Relaxed structures: Ni4ZnAl

Films of Ni4ZnAl with (100) faces were cut to different thicknesses. Each has the bulk's composition, and bare surfaces. Indices refer to the conventional cell of the ordered crystal (C2/m). The in-plane lattice was held at the bulk's, and all atoms relaxed.

Ni4ZnAl (C2/m), relaxed in PBEsol:
{"group": "C2/m", "cell": {"a": 8.363, "b": 2.589, "c": 6.772, "beta": 113.89}, "sites": [["Al", "2c", 0, 0, 0.5], ["Ni", "4i", 0.1655, 0.5, 0.3347], ["Ni", "4i", 0.1673, 0.5, 0.8315], ["Zn", "2a", 0, 0, 0]]}

The (100) surface of Ni4ZnAl (C2/m), 3.8 Å film, relaxed in r2SCAN:
6
Lattice="2.5974 0 0 0 6.7561 0 0 0 15.5591" pbc="T T F"
Ni 0 0.044 6.601
Ni 0 3.333 6.601
Al 1.299 1.689 7.78
Zn 1.299 5.067 7.78
Ni 0 0.044 8.958
Ni 0 3.333 8.958

The (100) surface of Ni4ZnAl (C2/m), 3.8 Å film, relaxed in PBEsol:
6
Lattice="2.589 0 0 0 6.7724 0 0 0 15.5591" pbc="T T F"
Ni 0 0.042 6.605
Ni 0 3.344 6.605
Al 1.294 1.693 7.78
Zn 1.294 5.079 7.78
Ni 0 0.042 8.954
Ni 0 3.344 8.954

The (100) surface of Ni4ZnAl (C2/m), 7.6 Å film, relaxed in r2SCAN:
12
Lattice="2.5974 0 0 0 6.7561 0 0 0 19.3822" pbc="T T F"
Ni 0 0.2 6.649
Ni 0 2.626 6.686
Zn 1.299 4.787 6.981
Al 1.299 1.394 8.366
Ni 0 6.046 8.81
Ni 0 3.562 8.861
Ni 1.299 4.882 10.521
Ni 1.299 2.398 10.572
Al 0 0.295 11.016
Zn 0 3.657 12.401
Ni 1.299 1.488 12.733
Ni 1.299 5.819 12.696

The (100) surface of Ni4ZnAl (C2/m), 7.6 Å film, relaxed in PBEsol:
12
Lattice="2.589 0 0 0 6.7724 0 0 0 19.3822" pbc="T T F"
Ni 0 0.204 6.655
Ni 0 2.639 6.69
Zn 1.294 4.804 6.996
Al 1.294 1.401 8.36
Ni 0 6.062 8.817
Ni 0 3.575 8.865
Ni 1.294 4.889 10.517
Ni 1.294 2.402 10.565
Al 0 0.292 11.022
Zn 0 3.661 12.386
Ni 1.294 1.488 12.727
Ni 1.294 5.826 12.692

The (100) surface of Ni4ZnAl (C2/m), 11.5 Å film, relaxed in r2SCAN:
18
Lattice="2.5974 0 0 0 6.7561 0 0 0 23.2052" pbc="T T F"
Ni 0 0.234 6.568
Ni 0 3.155 6.584
Zn 1.299 5.074 7.521
Al 1.299 1.687 7.915
Ni 0 3.487 9.019
Ni 0 6.649 9.019
Ni 1.299 1.675 10.318
Ni 1.299 5.079 10.35
Al 0 -0.001 11.603
Zn 0 3.378 11.603
Ni 1.299 1.676 12.855
Ni 1.299 5.081 12.888
Ni 0 0.106 14.186
Ni 0 3.268 14.186
Al 1.299 5.068 15.29
Zn 1.299 1.681 15.685
Ni 0 3.6 16.621
Ni 0 6.521 16.637

The (100) surface of Ni4ZnAl (C2/m), 11.5 Å film, relaxed in PBEsol:
18
Lattice="2.589 0 0 0 6.7724 0 0 0 23.2052" pbc="T T F"
Ni 0 0.211 6.594
Ni 0 3.183 6.609
Zn 1.294 5.085 7.567
Al 1.294 1.691 7.915
Ni 0 3.481 9.04
Ni 0 6.678 9.042
Ni 1.294 1.682 10.324
Ni 1.294 5.089 10.352
Al 0 -0.001 11.603
Zn 0 3.386 11.603
Ni 1.294 1.682 12.854
Ni 1.294 5.089 12.881
Ni 0 0.093 14.164
Ni 0 3.29 14.165
Al 1.294 5.081 15.29
Zn 1.294 1.686 15.638
Ni 0 3.588 16.596
Ni 0 6.56 16.611

The (100) surface of Ni4ZnAl (C2/m), 15.3 Å film, relaxed in r2SCAN:
24
Lattice="2.5974 0 0 0 6.7561 0 0 0 27.0282" pbc="T T F"
Ni 0 0.252 6.554
Ni 0 3.137 6.567
Zn 1.299 5.075 7.487
Al 1.299 1.688 7.917
Ni 0 3.501 9
Ni 0 6.637 9.003
Ni 1.299 1.676 10.311
Ni 1.299 5.077 10.348
Al 0 0.015 11.584
Zn 0 3.364 11.588
Ni 1.299 1.67 12.881
Ni 1.299 5.085 12.868
Ni 0 3.396 14.147
Ni 0 6.737 14.16
Zn 1.299 1.702 15.44
Al 1.299 5.051 15.445
Ni 0 3.389 16.717
Ni 0 6.744 16.68
Ni 1.299 1.565 18.028
Ni 1.299 5.184 18.025
Al 0 3.378 19.111
Zn 0 6.747 19.541
Ni 1.299 1.929 20.461
Ni 1.299 4.813 20.474

The (100) surface of Ni4ZnAl (C2/m), 15.3 Å film, relaxed in PBEsol:
24
Lattice="2.589 0 0 0 6.7724 0 0 0 27.0282" pbc="T T F"
Ni 0 0.234 6.588
Ni 0 3.161 6.601
Zn 1.294 5.086 7.537
Al 1.294 1.692 7.931
Ni 0 3.498 9.03
Ni 0 6.663 9.032
Ni 1.294 1.683 10.326
Ni 1.294 5.088 10.36
Al 0 0.013 11.595
Zn 0 3.374 11.598
Ni 1.294 1.678 12.884
Ni 1.294 5.093 12.874
Ni 0 3.4 14.144
Ni 0 6.758 14.154
Zn 1.294 1.704 15.431
Al 1.294 5.065 15.433
Ni 0 3.395 16.702
Ni 0 6.762 16.668
Ni 1.294 1.58 17.998
Ni 1.294 5.188 17.996
Al 0 3.386 19.097
Zn 0 6.765 19.491
Ni 1.294 1.917 20.427
Ni 1.294 4.844 20.44
